Relaxed structures: MgZn2Te3

Films of MgZn2Te3 with (11-20) faces were cut to different thicknesses. Each has the bulk's composition, and bare surfaces. Indices refer to the conventional cell of the ordered crystal (P3m1). On the cubic axes of the simpler crystal in which Mg and Zn aren't told apart, (11-20) is of the type {110}. The in-plane lattice was held at the bulk's, and all atoms relaxed.

The (11-20) surface of MgZn2Te3 (P3m1), 4.4 Å film, relaxed in r2SCAN (VASP):
12
Lattice="10.8403 0 0 0 7.6108 0 0 0 15.1829" pbc="T T F"
Te 9.688 6.206 6.156
Te 2.638 3.5 6.341
Te 6.203 1.108 6.351
Zn 7.349 6.556 7.222
Zn 3.81 1.38 7.301
Mg 0.122 4.083 7.319
Mg 0.122 0.277 7.864
Zn 3.81 5.185 7.881
Zn 7.349 2.75 7.961
Te 6.203 4.914 8.832
Te 2.638 7.305 8.842
Te 9.688 2.401 9.027

The (11-20) surface of MgZn2Te3 (P3m1), 6.5 Å film, relaxed in r2SCAN (VASP):
18
Lattice="10.8403 0 0 0 7.6108 0 0 0 17.3657" pbc="T T F"
Te 9.808 6.371 6.222
Te 6.309 1.236 6.381
Te 2.82 3.762 6.363
Mg 0.125 3.979 6.811
Zn 3.821 1.468 7.018
Zn 7.353 6.554 7.001
Zn 7.044 2.349 8.683
Te 9.727 2.412 8.683
Zn 3.51 4.862 8.683
Te 6.211 4.915 8.683
Te 2.653 7.427 8.683
Mg 10.656 7.404 8.683
Zn 3.821 1.468 10.348
Zn 7.353 6.554 10.365
Mg 0.125 3.979 10.555
Te 6.309 1.236 10.984
Te 2.82 3.762 11.003
Te 9.808 6.371 11.144

The (11-20) surface of MgZn2Te3 (P3m1), 8.7 Å film, relaxed in r2SCAN (VASP):
24
Lattice="10.8403 0 0 0 7.6108 0 0 0 19.5486" pbc="T T F"
Te 9.776 6.341 6.109
Te 2.834 3.769 6.34
Te 6.321 1.25 6.36
Mg 0.169 4.051 6.934
Zn 3.865 1.52 7.11
Zn 7.378 6.596 7.057
Mg 10.724 7.477 8.441
Zn 7.105 2.424 8.577
Zn 3.578 4.952 8.566
Te 6.248 4.967 8.745
Te 2.695 7.483 8.745
Te 9.77 2.445 8.757
Te 6.248 1.162 10.804
Te 2.695 3.678 10.803
Te 9.77 6.251 10.792
Zn 3.578 1.146 10.983
Zn 7.105 6.23 10.972
Mg 10.724 3.672 11.108
Zn 3.865 5.325 12.438
Zn 7.378 2.79 12.491
Mg 0.169 0.246 12.615
Te 6.321 5.055 13.189
Te 2.834 7.574 13.209
Te 9.776 2.536 13.439
